Relaxed structures: Ga7Te10

One point defect at a time was put into Ga7Te10: Ga vacancy (site 3 of 3); Te vacancy (site 1 of 5). The perfect cell has 34 atoms. Its lattice was held, and the atoms relaxed.

Ga7Te10 (R32), relaxed in PBEsol (GPAW):
{"group": "R32", "cell": {"a": 14.262, "c": 17.764}, "sites": [["Ga", "6c", 0, 0, 0.4305], ["Ga", "18f", 0.0043, 0.4176, 0.249], ["Ga", "18f", 0.0796, 0.1929, 0.7697], ["Te", "6c", 0, 0, 0.1642], ["Te", "9d", 0, 0.1688, 0], ["Te", "9e", 0, 0.5915, 0.5], ["Te", "18f", 0.0313, 0.4681, 0.8966], ["Te", "18f", 0.0494, 0.858, 0.6283]]}

A neutral Ga vacancy (site 3 of 3) in Ga7Te10 (R32), 34-atom cell, relaxed in r2SCAN (VASP):
33
Lattice="7.2913 4.2096 6.0099 -7.2913 4.2096 6.0099 0 -8.4193 6.0099" pbc="T T T"
Te 0.163 -0.11 2.993
Ga -1.704 1.511 4.008
Ga -0.388 -2.411 4.22
Ga 2.346 0.826 4.171
Te 5.967 1.983 6.006
Te -4.693 4.197 5.996
Te -2.402 0.766 6.475
Te 0.562 -2.33 6.709
Te 1.795 1.656 6.651
Ga 4.193 0.931 7.549
Ga -2.876 3.18 7.499
Ga -1.379 -3.86 7.622
Ga -0.108 0.061 7.746
Te -0.65 4.574 7.948
Te -3.637 -2.694 7.988
Te 4.258 -1.703 7.994
Te 3.835 5.563 8.082
Te 3.086 -5.416 8.993
Te -6.473 -0.437 9.693
Te -0.608 -4.503 10.096
Te 4.251 1.753 10.104
Te -3.544 2.806 10.085
Ga -0.087 0.037 10.26
Ga -2.939 -3.155 10.439
Ga 3.914 -0.875 10.527
Ga -1.243 4.095 10.51
Te 1.613 -1.622 11.359
Te -2.391 -0.728 11.416
Te 0.526 2.404 11.454
Te 5.756 -1.932 12.205
Ga -1.832 -1.454 13.926
Ga -0.404 2.226 13.988
Te 0.153 -0.124 14.911

A neutral Ga vacancy (site 3 of 3) in Ga7Te10 (R32), 34-atom cell, relaxed in PBEsol (GPAW):
33
Lattice="7.1311 4.1171 5.9212 -7.1311 4.1171 5.9212 0 -8.2342 5.9212" pbc="T T T"
Te 0.167 -0.112 2.884
Ga -1.732 1.455 3.94
Ga 2.289 0.872 4.126
Ga -0.343 -2.355 4.19
Te 5.876 2.066 5.875
Te -2.444 0.655 6.381
Te 0.652 -2.273 6.647
Te 1.723 1.733 6.574
Ga 4.129 0.962 7.427
Ga -2.89 3.079 7.394
Ga -1.315 -3.811 7.497
Ga -0.122 0.088 7.641
Te -3.603 -2.669 7.808
Te 4.157 -1.696 7.815
Te -0.637 4.446 7.754
Te 3.726 5.383 7.872
Te 2.962 -5.161 8.878
Te -6.342 -0.554 9.719
Te -0.571 -4.403 9.993
Te 4.142 1.736 9.998
Te -3.48 2.736 10.004
Ga -0.079 0.052 10.138
Ga -2.915 -3.078 10.285
Ga -1.179 4.046 10.339
Ga 3.847 -0.899 10.361
Te -2.411 -0.633 11.244
Te 1.565 -1.654 11.266
Te 0.629 2.396 11.292
Te -4.717 -4.093 11.843
Te 5.745 -1.952 11.954
Ga -1.827 -1.405 13.727
Ga -0.348 2.133 13.772
Te 0.296 -0.226 14.629

A neutral Te vacancy (site 1 of 5) in Ga7Te10 (R32), 34-atom cell, relaxed in r2SCAN (VASP):
{"group": "R3", "cell": {"a": 14.583, "c": 18.03}, "sites": [["Ga", "3a", 0, 0, 0.4263], ["Ga", "3a", 0, 0, 0.5638], ["Ga", "9b", 0.0088, 0.4199, 0.2496], ["Ga", "9b", 0.0626, 0.1609, 0.7721], ["Ga", "9b", 0.0744, 0.3385, 0.0834], ["Ga", "9b", 0.1986, 0.0796, 0.2277], ["Te", "3a", 0, 0, 0.1694], ["Te", "9b", 0.0183, 0.5875, 0.5019], ["Te", "9b", 0.0306, 0.4653, 0.8915], ["Te", "9b", 0.0532, 0.8687, 0.6294], ["Te", "9b", 0.1413, 0.3693, 0.4413], ["Te", "9b", 0.1603, 0.4868, 0.6678], ["Te", "9b", 0.1931, 0.1299, 0.3702]]}

A neutral Te vacancy (site 1 of 5) in Ga7Te10 (R32), 34-atom cell, relaxed in PBEsol (GPAW):
{"group": "R3", "cell": {"a": 14.262, "c": 17.764}, "sites": [["Ga", "3a", 0, 0, 0.424], ["Ga", "3a", 0, 0, 0.5625], ["Ga", "9b", 0.0074, 0.4228, 0.2499], ["Ga", "9b", 0.0599, 0.1495, 0.7723], ["Ga", "9b", 0.0745, 0.3354, 0.0831], ["Ga", "9b", 0.2019, 0.084, 0.2264], ["Te", "3a", 0, 0, 0.1654], ["Te", "9b", 0.0268, 0.5977, 0.5035], ["Te", "9b", 0.0298, 0.4664, 0.8943], ["Te", "9b", 0.0451, 0.8607, 0.6301], ["Te", "9b", 0.1441, 0.3702, 0.4386], ["Te", "9b", 0.1708, 0.4927, 0.6695], ["Te", "9b", 0.195, 0.7243, 0.0364]]}
